Relaxed structures: HgO

In HgO, a fraction x of the Hg atoms was replaced by Cd. Every composition used one cell of 8 atoms with 4 of these sites, and the atoms and the lattice relaxed.

HgO (Pnma), relaxed in LDA (SIESTA) (doubtful: it relaxed to a cell whose proportions differ from the given one's by over 8%):
{"group": "Pnma", "cell": {"a": 6.724, "b": 4.917, "c": 3.342}, "sites": [["Hg", "4c", 0.1204, 0.75, 0.7586], ["O", "4c", 0.1281, 0.25, 0.6523]]}

CdHg3O4 (Pm), relaxed in r2SCAN+D3(BJ) (VASP):
{"group": "Pm", "cell": {"a": 3.478, "b": 5.216, "c": 6.873, "beta": 100.21}, "sites": [["Cd", "1b", 0.711, 0.5, 0.8857], ["Hg", "1a", 0.2848, 0, 0.615], ["Hg", "1a", 0.289, 0, 0.1154], ["Hg", "1b", 0.7152, 0.5, 0.3843], ["O", "1a", 0.6391, 0, 0.887], ["O", "1a", 0.9449, 0, 0.3409], ["O", "1b", 0.0704, 0.5, 0.6597], ["O", "1b", 0.3455, 0.5, 0.112]]}

CdHg3O4 (Pm), relaxed in rev-vdW-DF2 (VASP):
{"group": "Pm", "cell": {"a": 3.523, "b": 5.258, "c": 6.903, "beta": 99.8}, "sites": [["Cd", "1b", 0.7139, 0.5, 0.8855], ["Hg", "1a", 0.2811, 0, 0.6155], ["Hg", "1a", 0.2864, 0, 0.1155], ["Hg", "1b", 0.7182, 0.5, 0.384], ["O", "1a", 0.6365, 0, 0.8869], ["O", "1a", 0.942, 0, 0.3412], ["O", "1b", 0.0693, 0.5, 0.6596], ["O", "1b", 0.3526, 0.5, 0.1117]]}

CdHgO2 (Pmmn), unstable to distortion according to a learned potential, relaxed in r2SCAN+D3(BJ) (VASP):
{"group": "Pmmn", "origin": 2, "cell": {"a": 3.395, "b": 4.725, "c": 6.834}, "sites": [["Cd", "2a", 0.25, 0.25, 0.6228], ["Hg", "2a", 0.25, 0.25, 0.128], ["O", "2b", 0.25, 0.75, 0.1374], ["O", "2b", 0.25, 0.75, 0.6132]]}

CdHgO2 (Pmmn), unstable to distortion according to a learned potential, relaxed in rev-vdW-DF2 (VASP):
{"group": "Pmmn", "origin": 2, "cell": {"a": 3.419, "b": 4.766, "c": 6.883}, "sites": [["Cd", "2b", 0.25, 0.75, 0.3772], ["Hg", "2b", 0.25, 0.75, 0.8721], ["O", "2a", 0.25, 0.25, 0.3869], ["O", "2a", 0.25, 0.25, 0.8626]]}

CdHgO2 (Pmmn), unstable to distortion according to a learned potential, relaxed in LDA (SIESTA):
{"group": "Pmmn", "origin": 2, "cell": {"a": 3.322, "b": 4.679, "c": 6.66}, "sites": [["Cd", "2a", 0.25, 0.25, 0.6241], ["Hg", "2a", 0.25, 0.25, 0.1289], ["O", "2b", 0.25, 0.75, 0.1338], ["O", "2b", 0.25, 0.75, 0.6138]]}

Cd3HgO4 (Pmmm), relaxed in r2SCAN+D3(BJ) (VASP):
{"group": "Pmmm", "cell": {"a": 3.361, "b": 4.725, "c": 6.738}, "sites": [["Cd", "1h", 0.5, 0.5, 0.5], ["Cd", "2q", 0, 0, 0.2525], ["Hg", "1f", 0.5, 0.5, 0], ["O", "1b", 0.5, 0, 0], ["O", "1d", 0.5, 0, 0.5], ["O", "2r", 0, 0.5, 0.2614]]}

Cd3HgO4 (Pmmm), relaxed in rev-vdW-DF2 (VASP):
{"group": "Pmmm", "cell": {"a": 3.386, "b": 4.764, "c": 6.789}, "sites": [["Cd", "1h", 0.5, 0.5, 0.5], ["Cd", "2q", 0, 0, 0.2525], ["Hg", "1f", 0.5, 0.5, 0], ["O", "1b", 0.5, 0, 0], ["O", "1d", 0.5, 0, 0.5], ["O", "2r", 0, 0.5, 0.2615]]}
